Crystal record: Gd6CoPt7 (R-3)

The starting structure is that of Nd3Pt4 (R-3), with Nd replaced by Gd, and the Pt on one of its sites replaced by Co.

VASP relaxed the atoms and the lattice in PBE+U, with PBE PAW potentials (Co, Gd, Pt), a 520 eV cutoff, Gaussian smearing of 0.1 eV, U = 6 eV on Gd f and 5×5×5 k-points along the computed cell's own vectors. The spins are collinear and spin–orbit coupling is left out, so no moment has an orbital part. An atom's moment is the part within a sphere round it, so the atoms' moments needn't add up to the cell's. In a test, such moments on V to Ni lay typically 0.2 to 0.4 μB from measured ordered moments.

Computing times, on virtual CPUs of a shared Intel Xeon server
Method | k-points | Work | Runs | Total CPU time
PBE+U (VASP) | 5×5×5 | 1 cell of 14 atoms, relaxed | 5 | 81 h
A total includes any relaxation, mostly from another method's geometry, and further runs for band edges, spin states, other properties or references, whose cells and meshes can differ.

The PBE+U formation energy is against the pure elements, each relaxed by the same method, and has no fitted corrections. In a test on known compounds, such values lay typically 0.05 eV per atom from measured enthalpies, and over 0.18 in one case of ten. It doesn't show whether the crystal is stable against other compounds.

The crystal is trigonal, R-3 (No. 148, hexagonal axes), with a = 13.369 Å, c = 5.758 Å. These and the sites are of the conventional cell, and the computed one has 14 atoms.

Element | Site | Position | Spin moment in PBE+U (μB)
Co | 3b | 0, 0, 1/2 | −1.24
Gd | 18f | 0.0413, 0.2083, 0.2402 | 6.92
Pt | 3a | 0, 0, 0 | −0.02
Pt | 18f | 0.3959, 0.1152, 0.0558 | −0.05

Property | Method and value
Net spin moment of the 14-atom cell | PBE+U gives 41.96 μB
Formation energy | PBE+U gives −0.974 eV/atom
Volume | PBE+U gives 21.22 Å³ per atom

In PBE+U the state given has antiparallel spins that don't cancel, and no gap or one of under 0.1 eV. Its spins started with sizes of 2.5 μB on Co and 7 μB on Gd. The crystal was relaxed from a start with the spin of Gd opposed to those of the 3d metals. No other order was tried, so the true one is left open. The relaxation kept the symmetry of the atoms and their starting spins. Any distortions of under 0.02 Å were then averaged out.